Relaxed structures: NiV2S4

Films of NiV2S4 with (001) faces were cut to different thicknesses. Each has the bulk's composition, and bare surfaces. The in-plane lattice was held at the bulk's, and all atoms relaxed.

The (001) surface of NiV2S4 (C2/m), 5.2 Å film, relaxed in PBEsol:
7
Lattice="6.1757 -0.0005 0 -0.815 3.0677 0 0 0 17.6082" pbc="T T F"
S 3.131 0.831 6.494
V 4.618 1.226 7.9
S 0.567 1.792 8.267
Ni 2.417 0.641 8.804
S 3.451 2.558 9.341
V 0.216 0.056 9.708
S 1.702 0.452 11.114

The (001) surface of NiV2S4 (C2/m), 10.4 Å film, relaxed in PBEsol:
14
Lattice="6.1757 -0.0005 0 -0.815 3.0677 0 0 0 22.7942" pbc="T T F"
S 3.229 0.856 6.472
V 4.578 1.215 8.048
S 0.465 1.764 8.402
Ni 2.221 0.588 8.489
S 3.367 2.535 9.359
V 0.212 0.054 10.208
S 2.176 0.577 11.209
S 5.075 1.347 11.586
V 0.863 1.87 12.587
S 3.069 2.456 13.436
Ni 5.029 1.336 14.306
S 0.609 0.161 14.392
V 2.673 0.709 14.746
S 4.021 1.067 16.322

The (001) surface of NiV2S4 (C2/m), 10.4 Å film, relaxed in r2SCAN:
14
Lattice="6.2856 -0.0019 0 -0.8302 3.1242 0 0 0 22.7942" pbc="T T F"
S 3.357 0.89 6.389
V 4.639 1.231 8.011
Ni 2.215 0.586 8.342
S 0.449 1.79 8.354
S 3.429 2.582 9.298
V 0.232 0.059 10.17
S 2.161 0.573 11.241
S 5.218 1.385 11.554
V 0.862 1.9 12.625
S 3.12 2.5 13.497
S 0.645 0.17 14.44
Ni 5.164 1.371 14.452
V 2.74 0.726 14.783
S 4.023 1.067 16.405

The (001) surface of NiV2S4 (C2/m), 15.6 Å film, relaxed in PBEsol:
21
Lattice="6.1757 -0.0005 0 -0.815 3.0677 0 0 0 27.9803" pbc="T T F"
S 3.16 0.838 6.534
V 4.613 1.223 8.011
S 0.493 1.771 8.457
Ni 2.274 0.602 8.664
S 3.434 2.553 9.336
V 0.168 0.042 10.248
S 2.241 0.593 11.143
S 5.002 1.327 11.645
V 0.867 1.87 12.382
S 2.795 2.383 13.872
Ni 4.834 1.282 13.99
S 0.696 0.183 14.108
V 2.624 0.695 15.598
S 4.666 1.238 16.335
S 1.251 1.972 16.838
V 3.324 2.523 17.732
S 0.057 0.013 18.644
Ni 1.218 1.964 19.317
S 2.999 0.795 19.523
V 5.055 1.341 19.97
S 0.332 1.728 21.447

The (001) surface of NiV2S4 (C2/m), 15.6 Å film, relaxed in r2SCAN:
21
Lattice="6.2856 -0.0019 0 -0.8302 3.1242 0 0 0 27.9803" pbc="T T F"
S 3.284 0.868 6.404
V 4.644 1.232 7.961
Ni 2.226 0.589 8.43
S 0.446 1.789 8.368
S 3.458 2.589 9.259
V 0.171 0.043 10.178
S 2.217 0.587 11.13
S 5.129 1.361 11.576
V 0.857 1.898 12.366
S 2.873 2.434 13.881
Ni 4.919 1.305 13.99
S 0.68 0.178 14.1
V 2.696 0.714 15.614
S 4.71 1.249 16.405
S 1.337 2.025 16.851
V 3.383 2.569 17.802
S 0.095 0.023 18.721
S 3.107 0.823 19.613
Ni 1.327 2.023 19.55
V 5.195 1.378 20.019
S 0.27 1.744 21.576
